Relaxed structures: PdCoO2

Biaxial strain was applied to PdCoO2 in the (0001) plane. Positive strain is tensile. The atoms and the rest of the lattice relaxed, so that the only stress is the imposed one.

PdCoO2 (R-3m), -1.2% biaxial strain in the (0001) plane, relaxed in r2SCAN (our DFT code):
{"group": "R-3m", "cell": {"a": 2.792, "c": 17.855}, "sites": [["Co", "3a", 0, 0, 0], ["O", "6c", 0, 0, 0.3879], ["Pd", "3b", 0, 0, 0.5]]}

PdCoO2 (R-3m), -1.2% biaxial strain in the (0001) plane, relaxed in PBEsol (our DFT code):
{"group": "R-3m", "cell": {"a": 2.781, "c": 17.749}, "sites": [["Co", "3a", 0, 0, 0], ["O", "6c", 0, 0, 0.388], ["Pd", "3b", 0, 0, 0.5]]}

PdCoO2 (R-3m), -1.2% biaxial strain in the (0001) plane, relaxed in vdW-DF2 (VASP):
{"group": "R-3m", "cell": {"a": 2.902, "c": 18.364}, "sites": [["Co", "3a", 0, 0, 0], ["O", "6c", 0, 0, 0.3874], ["Pd", "3b", 0, 0, 0.5]]}

PdCoO2 (R-3m), -1.2% biaxial strain in the (0001) plane, relaxed in LDA (GPAW):
{"group": "R-3m", "cell": {"a": 2.756, "c": 17.609}, "sites": [["Co", "3a", 0, 0, 0], ["O", "6c", 0, 0, 0.3884], ["Pd", "3b", 0, 0, 0.5]]}

PdCoO2 (R-3m), -1.2% biaxial strain in the (0001) plane, relaxed in r2SCAN+SOC (our DFT code):
{"group": "R-3m", "cell": {"a": 2.792, "c": 17.857}, "sites": [["Co", "3a", 0, 0, 0], ["O", "6c", 0, 0, 0.3879], ["Pd", "3b", 0, 0, 0.5]]}

PdCoO2 (R-3m), -1.2% biaxial strain in the (0001) plane, relaxed in HSE06 (our DFT code):
{"group": "R-3m", "cell": {"a": 2.793, "c": 17.696}, "sites": [["Co", "3a", 0, 0, 0], ["O", "6c", 0, 0, 0.3879], ["Pd", "3b", 0, 0, 0.5]]}

PdCoO2 (R-3m), +1.2% biaxial strain in the (0001) plane, relaxed in r2SCAN (our DFT code):
{"group": "R-3m", "cell": {"a": 2.859, "c": 17.657}, "sites": [["Co", "3a", 0, 0, 0], ["O", "6c", 0, 0, 0.3869], ["Pd", "3b", 0, 0, 0.5]]}

PdCoO2 (R-3m), +1.2% biaxial strain in the (0001) plane, relaxed in PBEsol (our DFT code):
{"group": "R-3m", "cell": {"a": 2.848, "c": 17.518}, "sites": [["Co", "3a", 0, 0, 0], ["O", "6c", 0, 0, 0.3869], ["Pd", "3b", 0, 0, 0.5]]}

PdCoO2 (R-3m), +1.2% biaxial strain in the (0001) plane, relaxed in vdW-DF2 (VASP):
{"group": "R-3m", "cell": {"a": 2.973, "c": 18.163}, "sites": [["Co", "3a", 0, 0, 0], ["O", "6c", 0, 0, 0.3866], ["Pd", "3b", 0, 0, 0.5]]}

PdCoO2 (R-3m), +1.2% biaxial strain in the (0001) plane, relaxed in LDA (GPAW):
{"group": "R-3m", "cell": {"a": 2.823, "c": 17.369}, "sites": [["Co", "3a", 0, 0, 0], ["O", "6c", 0, 0, 0.3872], ["Pd", "3b", 0, 0, 0.5]]}

PdCoO2 (R-3m), +1.2% biaxial strain in the (0001) plane, relaxed in r2SCAN+SOC (our DFT code):
{"group": "R-3m", "cell": {"a": 2.86, "c": 17.658}, "sites": [["Co", "3a", 0, 0, 0], ["O", "6c", 0, 0, 0.3869], ["Pd", "3b", 0, 0, 0.5]]}

PdCoO2 (R-3m), +1.2% biaxial strain in the (0001) plane, relaxed in HSE06 (our DFT code):
{"group": "R-3m", "cell": {"a": 2.86, "c": 17.524}, "sites": [["Co", "3a", 0, 0, 0], ["O", "6c", 0, 0, 0.3869], ["Pd", "3b", 0, 0, 0.5]]}

PdCoO2 (R-3m), +2.4% biaxial strain in the (0001) plane, relaxed in r2SCAN (our DFT code):
{"group": "R-3m", "cell": {"a": 2.893, "c": 17.56}, "sites": [["Co", "3a", 0, 0, 0], ["O", "6c", 0, 0, 0.3864], ["Pd", "3b", 0, 0, 0.5]]}

PdCoO2 (R-3m), +2.4% biaxial strain in the (0001) plane, relaxed in PBEsol (our DFT code):
{"group": "R-3m", "cell": {"a": 2.882, "c": 17.406}, "sites": [["Co", "3a", 0, 0, 0], ["O", "6c", 0, 0, 0.3863], ["Pd", "3b", 0, 0, 0.5]]}

PdCoO2 (R-3m), +2.4% biaxial strain in the (0001) plane, relaxed in vdW-DF2 (VASP):
{"group": "R-3m", "cell": {"a": 3.008, "c": 18.067}, "sites": [["Co", "3a", 0, 0, 0], ["O", "6c", 0, 0, 0.3861], ["Pd", "3b", 0, 0, 0.5]]}

PdCoO2 (R-3m), +2.4% biaxial strain in the (0001) plane, relaxed in LDA (GPAW):
{"group": "R-3m", "cell": {"a": 2.857, "c": 17.252}, "sites": [["Co", "3a", 0, 0, 0], ["O", "6c", 0, 0, 0.3866], ["Pd", "3b", 0, 0, 0.5]]}

PdCoO2 (R-3m), +2.4% biaxial strain in the (0001) plane, relaxed in r2SCAN+SOC (our DFT code):
{"group": "R-3m", "cell": {"a": 2.894, "c": 17.562}, "sites": [["Co", "3a", 0, 0, 0], ["O", "6c", 0, 0, 0.3864], ["Pd", "3b", 0, 0, 0.5]]}

PdCoO2 (R-3m), +2.4% biaxial strain in the (0001) plane, relaxed in HSE06 (our DFT code):
{"group": "R-3m", "cell": {"a": 2.894, "c": 17.441}, "sites": [["Co", "3a", 0, 0, 0], ["O", "6c", 0, 0, 0.3864], ["Pd", "3b", 0, 0, 0.5]]}

PdCoO2 (R-3m), +2.4% biaxial strain in the (0001) plane, other dimensions held, relaxed in r2SCAN (our DFT code):
{"group": "R-3m", "cell": {"a": 2.893, "c": 17.755}, "sites": [["Co", "3a", 0, 0, 0], ["O", "6c", 0, 0, 0.3865], ["Pd", "3b", 0, 0, 0.5]]}

PdCoO2 (R-3m), +2.4% biaxial strain in the (0001) plane, other dimensions held, relaxed in PBEsol (our DFT code):
{"group": "R-3m", "cell": {"a": 2.882, "c": 17.632}, "sites": [["Co", "3a", 0, 0, 0], ["O", "6c", 0, 0, 0.3865], ["Pd", "3b", 0, 0, 0.5]]}

PdCoO2 (R-3m), +2.4% biaxial strain in the (0001) plane, other dimensions held, relaxed in vdW-DF2 (VASP):
{"group": "R-3m", "cell": {"a": 3.008, "c": 18.263}, "sites": [["Co", "3a", 0, 0, 0], ["O", "6c", 0, 0, 0.3862], ["Pd", "3b", 0, 0, 0.5]]}

PdCoO2 (R-3m), +2.4% biaxial strain in the (0001) plane, other dimensions held, relaxed in LDA (GPAW):
{"group": "R-3m", "cell": {"a": 2.857, "c": 17.487}, "sites": [["Co", "3a", 0, 0, 0], ["O", "6c", 0, 0, 0.3868], ["Pd", "3b", 0, 0, 0.5]]}

PdCoO2 (R-3m), +2.4% biaxial strain in the (0001) plane, other dimensions held, relaxed in r2SCAN+SOC (our DFT code):
{"group": "R-3m", "cell": {"a": 2.894, "c": 17.757}, "sites": [["Co", "3a", 0, 0, 0], ["O", "6c", 0, 0, 0.3866], ["Pd", "3b", 0, 0, 0.5]]}

PdCoO2 (R-3m), +2.4% biaxial strain in the (0001) plane, other dimensions held, relaxed in HSE06 (our DFT code):
{"group": "R-3m", "cell": {"a": 2.894, "c": 17.609}, "sites": [["Co", "3a", 0, 0, 0], ["O", "6c", 0, 0, 0.3866], ["Pd", "3b", 0, 0, 0.5]]}
